RbNa7Fe2O6 (C2/m)

The starting structure is that of RbNa7Co2O6 (C2/m), with Co replaced by Fe.

Method
VASP relaxed the atoms and the lattice in PBE+U, with PBE PAW potentials (O, Na_pv, Fe_pv, Rb_sv), a 520 eV cutoff, Gaussian smearing of 0.05 eV, U = 5.3 eV on Fe d and 6×6×2 k-points along the computed cell's own vectors. r2SCAN was run once at that geometry, with no U, from the same starting spins. The spins are collinear and spin–orbit coupling is left out, so no moment has an orbital part. An atom's moment is the part within a sphere round it, so the atoms' moments needn't add up to the cell's. In a test, such moments on V to Ni lay typically 0.2 to 0.4 μB from measured ordered moments. In a test, a search of spin orders like the one below ended with antiparallel spins for three in four known antiferromagnets, and with parallel ones for seven in eight ferromagnets.

Computing times, on virtual CPUs of a shared Intel Xeon server
Method | k-points | Work | Runs | Total CPU time
PBE+U (VASP) | 6×6×2 | 1 cell of 16 atoms, relaxed | 3 | 66 min
r2SCAN (VASP) | 6×6×2 | 1 cell of 16 atoms, fixed geometry | 1 | 56 min
A total includes any relaxation, mostly from another method's geometry, and further runs for band edges, spin states, other properties or references, whose cells and meshes can differ.

The PBE+U formation energy is against the pure elements, each relaxed by the same method but with no U on Fe. It includes the fitted corrections of Wang et al. (2021) that the Materials Project uses: −0.687 eV for each O and −2.256 eV for each Fe. In a test on known compounds, such values lay typically 0.05 eV per atom from measured enthalpies, and over 0.18 in one case of ten. It doesn't show whether the crystal is stable against other compounds.

Results
Property | Method and value
Net spin moment of the 16-atom cell | PBE+U gives 8.00 μB, r2SCAN gives 8.00 μB
Formation energy | PBE+U gives −1.544 eV/atom
Volume | PBE+U gives 16.73 Å³ per atom

In PBE+U the state given has parallel spins, and a gap at the computed k-points. Its spins started with sizes of 5 μB on Fe. The crystal was first relaxed from a start with parallel spins, and one other pattern of signs was then tried at that geometry. The first state is the one given. The other had antiparallel spins that cancel, and lay within 1 meV per atom of Fe of it, above or below. So small a difference leaves the true order open. The relaxation kept the symmetry of the atoms and their starting spins. Any distortions of under 0.02 Å were then averaged out.

Structure
The crystal is monoclinic, C2/m (No. 12), with a = 11.095 Å, b = 4.395 Å, c = 10.981 Å, β = 91.3°. These and the sites are of the conventional cell, and the computed one has 16 atoms.

Element | Site | Position | Spin moment in PBE+U (μB) | Spin moment in r2SCAN (μB)
O | 4i | 0.5886, 0, 0.2323 | 0.07 | 0.13
O | 4i | 0.3249, 0, 0.1036 | 0.09 | 0.15
O | 4i | 0.3203, 0, 0.3953 | 0.07 | 0.13
Na | 4i | 0.1516, 0, 0.2256 | 0.00 | 0.00
Na | 4i | 0.2720, 0, 0.6008 | 0.00 | 0.00
Na | 4i | 0.7616, 0, 0.0928 | 0.00 | 0.00
Na | 2b | 0, 1/2, 0 | 0.00 | 0.00
Fe | 4i | 0.4180, 0, 0.2543 | 3.68 | 3.53
Rb | 2c | 0, 0, 1/2 | 0.00 | −0.01